Relaxed structures: SiGe

The crystal structure of SiGe was changed from Cm to wurtzite, zinc blende or NiAs type. The composition was held, and the atoms and the lattice relaxed within each structure's symmetry.

SiGe (Cm), relaxed in PBEsol (GPAW):
{"group": "Cm", "cell": {"a": 13.027, "b": 3.931, "c": 5.554, "beta": 115.19}, "sites": [["Ge", "2a", 0.0031, 0, 0.4994], ["Ge", "2a", 0.3308, 0.5, 0.5771], ["Ge", "2a", 0.333, 0, 0.8404], ["Si", "2a", 0.003, 0.5, 0.2494], ["Si", "2a", 0.164, 0.5, 0.1602], ["Si", "2a", 0.1661, 0, 0.9235]]}

SiGe (Cm), relaxed in LDA (VASP):
{"group": "Cm", "cell": {"a": 12.917, "b": 3.898, "c": 5.507, "beta": 115.21}, "sites": [["Ge", "2a", 0.0028, 0, 0.4993], ["Ge", "2a", 0.3311, 0.5, 0.5777], ["Ge", "2a", 0.333, 0, 0.8399], ["Si", "2a", 0.0025, 0.5, 0.2496], ["Si", "2a", 0.1644, 0.5, 0.161], ["Si", "2a", 0.1662, 0, 0.9225]]}

SiGe (Cm), relaxed in optB88-vdW (CP2K):
{"group": "Cm", "cell": {"a": 13.17, "b": 3.972, "c": 5.617, "beta": 115.2}, "sites": [["Ge", "2a", 0.0038, 0, 0.4993], ["Ge", "2a", 0.3303, 0.5, 0.576], ["Ge", "2a", 0.3329, 0, 0.8417], ["Si", "2a", 0.0036, 0.5, 0.2492], ["Si", "2a", 0.1634, 0.5, 0.159], ["Si", "2a", 0.166, 0, 0.9249]]}

SiGe (P63mc), relaxed in optB88-vdW (CP2K):
{"group": "P6_3mc", "cell": {"a": 3.955, "c": 6.544}, "sites": [["Ge", "2b", "1/3", "2/3", 0.0005], ["Si", "2b", "1/3", "2/3", 0.3745]]}

SiGe (F-43m), relaxed in LDA (VASP):
{"group": "F-43m", "cell": {"a": 5.505}, "sites": [["Ge", "4d", 0.25, 0.25, 0.75], ["Si", "4a", 0, 0, 0]]}

SiGe (P63/mmc), unstable to distortion according to a learned potential, relaxed in r2SCAN (VASP):
{"group": "P6_3/mmc", "cell": {"a": 3.773, "c": 5.799}, "sites": [["Ge", "2c", "1/3", "2/3", 0.25], ["Si", "2a", 0, 0, 0]]}

SiGe (P63/mmc), unstable to distortion according to a learned potential, relaxed in optB88-vdW (CP2K):
{"group": "P6_3/mmc", "cell": {"a": 3.872, "c": 5.95}, "sites": [["Ge", "2c", "1/3", "2/3", 0.25], ["Si", "2a", 0, 0, 0]]}
